Relaxed structures: BiSbTe3

Sheets with different numbers of layers were taken from layered BiSbTe3, stacked as in the bulk. Each sheet stands free in vacuum, and its atoms and in-plane lattice relaxed.

BiSbTe3 (Cm), relaxed in PBE+D3(BJ) (VASP):
{"group": "Cm", "cell": {"a": 20.234, "b": 4.328, "c": 14.158, "beta": 127.98}, "sites": [["Bi", "2a", 0.0314, 0.5, 0.867], ["Bi", "2a", 0.1331, 0, 0.4669], ["Bi", "2a", 0.2011, 0, 0.1997], ["Sb", "2a", 0.3026, 0.5, 0.7996], ["Sb", "2a", 0.3651, 0.5, 0.5338], ["Sb", "2a", 0.4661, 0, 0.1332], ["Te", "2a", 0.05, 0, 0.7318], ["Te", "2a", 0.1168, 0.5, 0.6044], ["Te", "2a", 0.166, 0.5, 0.332], ["Te", "2a", 0.2218, 0.5, 0.0663], ["Te", "2a", 0.2817, 0, 0.9273], ["Te", "2a", 0.3327, 0, 0.6653], ["Te", "2a", 0.3899, 0, 0.41], ["Te", "2a", 0.4434, 0.5, 0.2593], ["Te", "2a", 0.4985, 0.5, 0.0034]]}

A sheet of BiSbTe3 (Cm), 1 layer, relaxed in PBE+D3(BJ) (VASP):
15
Lattice="4.2891 0 0 -2.1446 11.1712 0 0 0 20.5269" pbc="T T F"
Te 0 2.576 6.542
Te 0 9.931 6.465
Te 2.145 6.114 6.586
Bi 2.145 8.686 8.243
Bi 2.145 1.244 8.263
Sb 0 4.955 8.321
Te 2.145 3.727 10.303
Te 0 7.45 10.305
Te 2.145 11.166 10.321
Sb 0 2.484 12.267
Bi 2.145 6.203 12.349
Sb 0 9.943 12.29
Te 2.145 1.243 13.956
Te 2.145 8.786 14.027
Te 0 4.863 14.069

A sheet of BiSbTe3 (Cm), 2 layers, relaxed in PBE+D3(BJ) (VASP):
30
Lattice="4.3055 0 0 -2.1528 11.2026 0 0 0 30.568" pbc="T T F"
Te 0 9.968 6.424
Te 0 2.586 6.522
Te 2.153 6.132 6.559
Bi 2.153 1.248 8.229
Bi 2.153 8.723 8.192
Sb 0 4.979 8.287
Te 2.153 3.729 10.257
Te 0 7.496 10.251
Te 2.153 11.188 10.294
Sb 0 2.496 12.212
Bi 2.153 6.231 12.261
Sb 0 9.978 12.263
Te 2.153 1.272 13.925
Te 0 4.904 13.986
Te 2.153 8.775 13.994
Te 0 0.029 16.574
Te 0 7.398 16.639
Te 2.153 3.799 16.651
Bi 0 9.955 18.339
Bi 0 2.496 18.392
Sb 2.153 6.222 18.389
Te 2.153 1.237 20.418
Te 0 5.016 20.375
Te 2.153 8.719 20.383
Sb 2.153 3.744 22.337
Sb 0 0.012 22.377
Bi 0 7.475 22.435
Te 0 2.506 24.016
Te 2.153 6.128 24.14
Te 0 10.065 24.109
